Crystal record: MnCoTe2S2 (Pm)

The starting structure is that of FeTe2 (Pnnm), with Fe replaced by equal parts of Mn and Co and half of the Te replaced by S in one ordered arrangement.

How was it computed?
Quantum ESPRESSO relaxed the cell in PBE, with GBRV 1.5 ultrasoft PBE pseudopotentials, cutoffs of 40 Ry for the orbitals and 320 Ry for the density, and Gaussian smearing of 0.1 eV. A copy was also relaxed with the machine-learned potential PET-OMat-S.

Computing times, on virtual CPUs of a shared server
Method | k-points | One run
PBE (Quantum ESPRESSO) | 8×10×6 | 4.2 min on 16 CPUs
PET-OMat-S | n/a | under 1 s on 1 CPU
One run is the wall time to compute the 6-atom cell from scratch, at fixed geometry with those k-points, plus any analysis of its bands, orbitals and charges, which differs between methods.

The density of states is a broadened average over interpolated bands, and can be 20% or more from the value at the Fermi level itself. The formation energy's elemental references include antiferromagnetic fcc Mn and the S8 molecule. The spins were started parallel, and another order may lie lower.

Where are the atoms?
The crystal is monoclinic (Pm). Its primitive cell in POSCAR format:
MnCoTe2S2
1.0
5.0658 0 -0.0246
0 3.6723 0
-0.0737 0 6.025
S Mn Co Te
2 1 1 2
Direct
0.2268 0 0.3574
0.7195 0.5 0.1458
0.9856 0 0.0355
0.4881 0.5 0.4672
0.7872 0 0.6291
0.2929 0.5 0.865

What is known of its stability?
At 0 K, PET-OMat-S finds no imaginary vibration in a supercell of 48 atoms.

What does the calculation predict?
Formation energy (eV/atom): PBE gives −0.228, PET-OMat-S gives −0.291
Spin moment per atom (μB): PBE gives 0.29
Volume per atom (Å³): PBE gives 18.68, PET-OMat-S gives 17.79
Bulk modulus (GPa): PET-OMat-S gives 115
Density of states at E_F (states/eV per atom): PBE gives 0.70

It has no band gap in PBE, and the states at the Fermi level are mainly Mn d and Co d.